Relaxed structures: Bi2CuO4

In Bi2CuO4, one Bi atom in 8 was replaced by Sb or Pb. All runs used one cell of 28 atoms, in which the atoms and the lattice relaxed.

Bi2CuO4 (P4/ncc), spin-polarized, not the ground state, relaxed in r2SCAN:
{"group": "P4/ncc", "origin": 2, "cell": {"a": 8.497, "c": 5.848}, "sites": [["Bi", "8f", 0.0815, 0.5815, 0.25], ["Cu", "4c", 0.25, 0.25, 0.4227], ["O", "16g", 0.0488, 0.1439, 0.9104]]}

Bi2CuO4 (P4/ncc), spin-polarized, not the ground state, relaxed in r2SCAN+rVV10:
{"group": "P4/ncc", "origin": 2, "cell": {"a": 8.435, "c": 5.795}, "sites": [["Bi", "8f", 0.0837, 0.5837, 0.25], ["Cu", "4c", 0.25, 0.25, 0.4224], ["O", "16g", 0.0475, 0.1447, 0.9084]]}

Bi2CuO4 (P4/ncc), spin-polarized, not the ground state, relaxed in r2SCANh:
{"group": "P4/ncc", "origin": 2, "cell": {"a": 8.505, "c": 5.818}, "sites": [["Bi", "8f", 0.081, 0.581, 0.25], ["Cu", "4c", 0.25, 0.25, 0.423], ["O", "16g", 0.0505, 0.142, 0.9114]]}

Bi2CuO4 (P4/ncc), spin-polarized, not the ground state, relaxed in HSE06:
{"group": "P4/ncc", "origin": 2, "cell": {"a": 8.54, "c": 5.875}, "sites": [["Bi", "8f", 0.0788, 0.5788, 0.25], ["Cu", "4c", 0.25, 0.25, 0.4236], ["O", "16g", 0.0506, 0.1418, 0.9128]]}

Sb substituting for Bi in Bi2CuO4 (P4/ncc), 1 in 8, spin-polarized, not the ground state, relaxed in r2SCAN:
28
Lattice="-0.0042 -0.0042 5.7875 8.5225 -0.0006 -0.006 -0.0006 8.5225 -0.006" pbc="T T T"
O 5.222 6.846 0.431
Cu 4.269 8.513 0.448
O 5.957 0.932 0.514
O 2.586 7.537 0.544
O 3.333 1.669 0.57
Bi 5.667 2.853 1.441
Sb 2.774 5.746 1.441
Bi 7.096 7.111 1.392
Bi 1.409 1.424 1.49
O 6.85 5.187 2.312
O 0.982 5.934 2.338
O 7.588 2.562 2.367
Cu 0.007 4.25 2.434
O 1.674 3.298 2.451
Cu 4.251 -0.003 3.318
O 3.327 6.804 3.317
O 5.959 7.615 3.336
O 5.149 1.712 3.416
O 2.542 0.882 3.478
Bi 7.07 1.446 4.335
Bi 5.703 5.695 4.282
Bi 1.444 7.072 4.335
Bi 2.821 2.813 4.388
O 7.633 5.973 5.192
O 0.9 2.556 5.333
O 6.803 3.367 5.254
Cu -0.004 4.265 5.357
O 1.712 5.188 5.352

Sb substituting for Bi in Bi2CuO4 (P4/ncc), 1 in 8, spin-polarized, not the ground state, relaxed in PBEsol:
28
Lattice="-0.002 -0.002 5.8295 8.3958 -0.0025 -0.0029 -0.0025 8.3958 -0.0029" pbc="T T T"
O 5.916 0.868 0.536
O 5.089 6.688 0.478
Cu 4.203 8.383 0.457
O 3.329 1.69 0.57
O 2.5 7.466 0.566
Bi 6.996 7.016 1.416
Bi 1.376 1.396 1.493
Bi 5.57 2.822 1.455
Sb 2.748 5.644 1.455
O 6.702 5.063 2.339
O 0.926 5.892 2.343
O 7.525 2.476 2.373
O 1.705 3.303 2.432
Cu 0.009 4.189 2.452
Cu 4.189 -0.001 3.346
O 3.325 6.66 3.355
O 5.915 7.551 3.397
O 2.462 0.831 3.502
O 5.028 1.734 3.457
Bi 5.603 5.596 4.328
Bi 6.98 1.41 4.369
Bi 2.794 2.787 4.411
Bi 1.411 6.979 4.369
O 7.559 5.928 5.236
O 0.839 2.475 5.342
O 6.657 3.362 5.281
Cu 8.392 4.201 5.393
O 1.73 5.066 5.384

Sb substituting for Bi in Bi2CuO4 (P4/ncc), 1 in 8, spin-polarized, not the ground state, relaxed in r2SCAN+rVV10:
28
Lattice="-0.0047 -0.0047 5.7332 8.46 0 -0.0066 0 8.46 -0.0066" pbc="T T T"
O 5.174 6.781 0.443
Cu 4.239 8.451 0.444
O 5.928 0.915 0.522
O 2.558 7.49 0.548
O 3.318 1.67 0.574
Bi 5.61 2.848 1.427
Sb 2.769 5.689 1.427
Bi 7.059 7.074 1.379
Bi 1.383 1.399 1.474
O 7.543 2.53 2.331
O 6.787 5.14 2.279
O 0.968 5.9 2.306
O 1.677 3.284 2.411
Cu 0.007 4.219 2.409
Cu 4.22 -0.002 3.291
O 3.311 6.743 3.297
O 5.927 7.568 3.32
O 5.104 1.712 3.397
O 2.512 0.871 3.456
Bi 5.641 5.635 4.242
Bi 7.036 1.417 4.293
Bi 2.818 2.812 4.345
Bi 1.415 7.038 4.293
O 7.582 5.941 5.13
O 6.741 3.349 5.19
O 0.885 2.526 5.266
Cu -0.005 4.234 5.302
O 1.71 5.142 5.29

Sb substituting for Bi in Bi2CuO4 (P4/ncc), 1 in 8, spin-polarized, not the ground state, relaxed in r2SCANh:
28
Lattice="-0.0045 -0.0045 5.7575 8.5273 -0.0008 -0.0064 -0.0008 8.5273 -0.0064" pbc="T T T"
O 5.241 6.866 0.413
Cu 4.271 8.519 0.442
O 5.946 0.948 0.505
O 2.601 7.529 0.534
O 3.32 1.656 0.569
Bi 5.674 2.85 1.433
Sb 2.772 5.752 1.433
Bi 7.097 7.11 1.379
Bi 1.414 1.427 1.487
O 6.868 5.204 2.297
O 0.995 5.923 2.332
O 7.577 2.579 2.361
Cu 0.006 4.253 2.424
O 1.658 3.283 2.453
Cu 4.253 -0.004 3.299
O 3.312 6.822 3.295
O 5.947 7.601 3.304
O 5.168 1.697 3.392
O 2.558 0.898 3.461
Bi 7.07 1.449 4.312
Bi 5.709 5.7 4.254
Bi 1.446 7.073 4.312
Bi 2.819 2.811 4.37
O 6.823 3.352 5.232
O 7.622 5.961 5.163
O 0.919 2.573 5.319
Cu -0.004 4.267 5.331
O 1.697 5.208 5.328

Sb substituting for Bi in Bi2CuO4 (P4/ncc), 1 in 8, spin-polarized, not the ground state, relaxed in HSE06:
28
Lattice="-0.0034 -0.0034 5.8198 8.5602 -0.0015 -0.0047 -0.0015 8.5602 -0.0047" pbc="T T T"
O 5.262 6.891 0.408
Cu 4.286 8.551 0.445
O 5.969 0.953 0.502
O 2.607 7.559 0.536
O 3.331 1.663 0.568
Bi 7.105 7.119 1.395
Bi 1.438 1.452 1.506
Bi 5.716 2.841 1.45
Sb 2.767 5.79 1.45
O 6.894 5.227 2.332
O 7.604 2.589 2.399
O 0.998 5.95 2.365
O 1.666 3.295 2.492
Cu 0.006 4.271 2.455
O 3.325 6.848 3.327
O 5.971 7.628 3.332
Cu 4.269 8.556 3.328
O 5.19 1.705 3.421
O 2.567 0.901 3.492
Bi 5.752 5.742 4.302
Bi 7.078 1.475 4.36
Bi 2.811 2.801 4.419
Bi 1.473 7.081 4.36
O 7.653 5.986 5.228
O 6.848 3.364 5.299
O 0.925 2.582 5.389
Cu -0.003 4.284 5.392
O 1.706 5.229 5.393

Pb substituting for Bi in Bi2CuO4 (P4/ncc), 1 in 8, spin-polarized, not the ground state, relaxed in r2SCAN:
28
Lattice="-0.0604 -0.0604 5.8867 8.4458 0.0359 -0.0836 0.0359 8.4458 -0.0836" pbc="T T T"
Cu 4.218 0.02 0.422
O 5.896 0.921 0.416
O 5.168 6.813 0.367
O 2.566 7.627 0.436
O 3.342 1.698 0.517
Bi 1.424 1.331 1.422
Bi 5.612 2.839 1.388
Pb 2.915 5.537 1.388
Bi 7.12 7.027 1.354
O 6.753 5.109 2.26
O 0.824 5.886 2.34
O 7.53 2.556 2.36
O 1.639 3.284 2.409
Cu 8.431 4.233 2.354
O 5.933 7.554 3.339
Cu 4.185 -0.002 3.366
O 2.474 0.867 3.399
O 5.084 1.701 3.353
O 3.387 6.735 3.5
Bi 6.978 1.413 4.331
Bi 5.578 5.677 4.305
Bi 1.437 6.954 4.331
Bi 2.714 2.813 4.358
O 1.656 5.004 5.163
O 0.837 2.458 5.323
O 6.69 3.307 5.309
Cu 8.393 4.206 5.297
O 7.524 5.917 5.264

Pb substituting for Bi in Bi2CuO4 (P4/ncc), 1 in 8, spin-polarized, not the ground state, relaxed in PBEsol:
28
Lattice="-0.0435 -0.0435 5.9108 8.3484 0.0361 -0.0606 0.0361 8.3484 -0.0606" pbc="T T T"
Cu 4.173 0.022 0.429
O 5.085 6.699 0.409
O 5.871 0.882 0.456
O 3.333 1.719 0.535
O 2.499 7.57 0.459
Bi 1.394 1.314 1.441
Bi 5.54 2.822 1.417
Pb 2.889 5.474 1.417
Bi 7.048 6.969 1.393
O 6.644 5.029 2.299
O 7.481 2.492 2.378
O 1.664 3.278 2.425
Cu 8.341 4.19 2.406
O 0.793 5.864 2.375
Cu 4.148 0.005 3.398
O 2.426 0.813 3.442
O 4.986 1.723 3.41
O 5.905 7.523 3.397
O 3.395 6.64 3.539
Bi 6.922 1.397 4.373
Bi 2.717 2.794 4.39
Bi 5.526 5.602 4.355
Bi 1.413 6.906 4.373
O 1.679 4.924 5.206
O 0.797 2.414 5.348
O 6.597 3.333 5.335
Cu 8.314 4.171 5.347
O 7.506 5.894 5.303

Pb substituting for Bi in Bi2CuO4 (P4/ncc), 1 in 8, spin-polarized, not the ground state, relaxed in r2SCAN+rVV10:
28
Lattice="-0.0558 -0.0558 5.8256 8.3929 0.0353 -0.0767 0.0353 8.3929 -0.0767" pbc="T T T"
Cu 4.191 0.019 0.427
O 5.867 0.907 0.428
O 5.128 6.76 0.387
O 2.54 7.583 0.447
O 3.326 1.695 0.53
Bi 7.089 7.006 1.346
Bi 1.394 1.311 1.413
Bi 5.562 2.839 1.38
Pb 2.915 5.485 1.38
O 6.705 5.075 2.229
O 7.493 2.533 2.331
Cu 8.381 4.209 2.333
O 0.817 5.86 2.312
O 1.64 3.273 2.372
Cu 4.16 0 3.334
O 5.049 1.702 3.338
O 5.908 7.513 3.322
O 2.448 0.857 3.385
O 3.368 6.686 3.473
Bi 6.954 1.391 4.293
Bi 2.72 2.81 4.32
Bi 5.535 5.624 4.265
Bi 1.414 6.931 4.293
O 1.659 4.976 5.112
O 6.642 3.295 5.247
O 7.488 5.896 5.201
O 0.831 2.436 5.264
Cu 8.345 4.184 5.251

Pb substituting for Bi in Bi2CuO4 (P4/ncc), 1 in 8, spin-polarized, not the ground state, relaxed in r2SCANh:
28
Lattice="-0.0683 -0.0683 5.8637 8.4444 0.0355 -0.0947 0.0355 8.4444 -0.0947" pbc="T T T"
Cu 4.216 0.019 0.418
O 5.879 0.928 0.396
O 5.171 6.823 0.352
O 2.579 7.616 0.418
O 3.334 1.683 0.514
Bi 7.116 7.022 1.332
Bi 1.424 1.33 1.41
Bi 5.61 2.836 1.371
Pb 2.914 5.532 1.371
O 6.763 5.112 2.229
O 7.518 2.567 2.347
Cu 8.426 4.229 2.324
O 0.83 5.867 2.325
O 1.622 3.275 2.391
Cu 4.178 -0.006 3.339
O 5.095 1.691 3.319
O 5.923 7.534 3.304
O 2.47 0.879 3.373
O 3.369 6.733 3.472
Bi 6.965 1.413 4.303
Bi 2.698 2.804 4.334
Bi 5.574 5.68 4.272
Bi 1.439 6.938 4.303
O 1.645 5.008 5.134
O 7.499 5.907 5.233
O 0.844 2.454 5.302
O 6.686 3.283 5.287
Cu 8.383 4.199 5.268
